Tetragonal Ba2FeSnO6 from first principles

This crystal was built from Sr2FeSnO6 (P4/mmm) by replacing Sr by Ba.

Method
PBEsol: plane-wave DFT (VASP), gave the structure
MACE-MPA-0: machine-learned potential, relaxed for itself

Computing times, on virtual CPUs of a shared server
Method | k-points | One run
PBEsol (VASP) | 9×9×4 | 5.2 min on 2 CPUs
MACE-MPA-0 | n/a | under 1 s on 1 CPU
One run is the wall time to compute the 10-atom cell from scratch, at fixed geometry with those k-points, plus any analysis of its bands, orbitals and charges, which differs between methods.

The density of states is a broadened average over interpolated bands, and can be 20% or more from the value at the Fermi level itself. The orbitals' densities at the program's own Fermi level add up to more than the PBEsol density of states. Two such values in three are over 10% too low, and some by half. PBEsol often misses the gap of magnetic compounds like this one. Bulk Ba2FeSnO6 was computed with parallel spins. At its relaxed geometry under PBEsol, one antiparallel start ends about 150 meV per magnetic atom higher, and no other order was tried.

Properties
Property | PBEsol | MACE-MPA-0
Formation energy (eV/atom) | −2.131 | n/a
Spin moment per atom (μB) | 0.37 | n/a
Volume per atom (Å³) | 13.12 | 13.90
Bulk modulus (GPa) | n/a | 119
Density of states at E_F (states/eV per atom) | 0.10 | n/a

It has no band gap in PBEsol, and the states at the Fermi level are mainly Fe d and O p.

Stability
At 0 K, MACE-MPA-0 finds it unstable, with imaginary vibration in a supercell of 40 atoms (down to 166i cm⁻¹).

Structure
The crystal is tetragonal (P4/mmm). Its primitive cell in extended XYZ format, in Å:
10
Lattice="4.0545 0 0 0 4.0545 0 0 0 7.9787" pbc="T T T"
O 2.027 2.027 5.86
O 2.027 2.027 2.118
O 2.027 0 0
O 2.027 0 3.989
O 0 2.027 0
O 0 2.027 3.989
Fe 2.027 2.027 3.989
Ba 0 0 5.866
Ba 0 0 2.113
Sn 2.027 2.027 0